Relaxed structures: BaAuAs

In BaAuAs, one Ba atom in 8 was replaced by Ca, Y or La. All runs used one cell of 24 atoms, in which the atoms and the lattice relaxed.

Ca substituting for Ba in BaAuAs (P63/mmc), 1 in 8, relaxed in PBEsol (GPAW):
{"group": "P-3m1", "cell": {"a": 9.052, "c": 8.897}, "sites": [["As", "2d", "1/3", "2/3", 0.2471], ["As", "6i", 0.165, 0.33, 0.7443], ["Au", "2d", "1/3", "2/3", 0.7471], ["Au", "6i", 0.1651, 0.3302, 0.2569], ["Ba", "1a", 0, 0, 0], ["Ba", "3e", 0, 0.5, 0], ["Ba", "3f", 0, 0.5, 0.5], ["Ca", "1b", 0, 0, 0.5]]}

Y substituting for Ba in BaAuAs (P63/mmc), 1 in 8, relaxed in PBEsol (GPAW):
{"group": "P-3m1", "cell": {"a": 9.034, "c": 8.834}, "sites": [["As", "2d", "1/3", "2/3", 0.2438], ["As", "6i", 0.1635, 0.3269, 0.7365], ["Au", "2d", "1/3", "2/3", 0.7435], ["Au", "6i", 0.1649, 0.3297, 0.2605], ["Ba", "1a", 0, 0, 0], ["Ba", "3e", 0, 0.5, 0], ["Ba", "3f", 0, 0.5, 0.5], ["Y", "1b", 0, 0, 0.5]]}

La substituting for Ba in BaAuAs (P63/mmc), 1 in 8, relaxed in PBEsol (GPAW):
{"group": "P-3m1", "cell": {"a": 9.047, "c": 8.912}, "sites": [["As", "2d", "1/3", "2/3", 0.2444], ["As", "6i", 0.1645, 0.329, 0.7396], ["Au", "2d", "1/3", "2/3", 0.7442], ["Au", "6i", 0.1659, 0.3317, 0.2567], ["Ba", "1a", 0, 0, 0], ["Ba", "3e", 0, 0.5, 0], ["Ba", "3f", 0, 0.5, 0.5], ["La", "1b", 0, 0, 0.5]]}

La substituting for Ba in BaAuAs (P63/mmc), 1 in 8, relaxed in r2SCAN (VASP):
{"group": "P-3m1", "cell": {"a": 9.124, "c": 8.987}, "sites": [["As", "2d", "1/3", "2/3", 0.7555], ["As", "6i", 0.1642, 0.3284, 0.2597], ["Au", "2d", "1/3", "2/3", 0.2558], ["Au", "6i", 0.1658, 0.3317, 0.7434], ["Ba", "1a", 0, 0, 0], ["Ba", "3e", 0, 0.5, 0], ["Ba", "3f", 0, 0.5, 0.5], ["La", "1b", 0, 0, 0.5]]}
